Relaxed structures: ScAg

In ScAg, every Sc atom was replaced by Li, Mg or La. Each began in the structure of ScAg, and the atoms and the lattice relaxed within its symmetry.

ScAg (Pm-3m), relaxed in rSCAN (GPAW):
{"group": "Pm-3m", "cell": {"a": 3.415}, "sites": [["Ag", "1a", 0, 0, 0], ["Sc", "1b", 0.5, 0.5, 0.5]]}

ScAg (Pm-3m), relaxed in WC (SIESTA):
{"group": "Pm-3m", "cell": {"a": 3.383}, "sites": [["Ag", "1a", 0, 0, 0], ["Sc", "1b", 0.5, 0.5, 0.5]]}

LiAg (Pm-3m), relaxed in PBEsol (Quantum ESPRESSO):
{"group": "Pm-3m", "cell": {"a": 3.11}, "sites": [["Ag", "1a", 0, 0, 0], ["Li", "1b", 0.5, 0.5, 0.5]]}

MgAg (Pm-3m), relaxed in WC (SIESTA):
{"group": "Pm-3m", "cell": {"a": 3.296}, "sites": [["Ag", "1a", 0, 0, 0], ["Mg", "1b", 0.5, 0.5, 0.5]]}

LiAg (Pm-3m), held on the lattice of ScAg, relaxed in PBEsol (Quantum ESPRESSO):
{"group": "Pm-3m", "cell": {"a": 3.381}, "sites": [["Ag", "1a", 0, 0, 0], ["Li", "1b", 0.5, 0.5, 0.5]]}

LiAg (Pm-3m), held on the lattice of ScAg, relaxed in PBE (VASP):
{"group": "Pm-3m", "cell": {"a": 3.438}, "sites": [["Ag", "1a", 0, 0, 0], ["Li", "1b", 0.5, 0.5, 0.5]]}

LiAg (Pm-3m), held on the lattice of ScAg, relaxed in rSCAN (GPAW):
{"group": "Pm-3m", "cell": {"a": 3.415}, "sites": [["Ag", "1a", 0, 0, 0], ["Li", "1b", 0.5, 0.5, 0.5]]}

LiAg (Pm-3m), held on the lattice of ScAg, relaxed in WC (SIESTA):
{"group": "Pm-3m", "cell": {"a": 3.383}, "sites": [["Ag", "1a", 0, 0, 0], ["Li", "1b", 0.5, 0.5, 0.5]]}
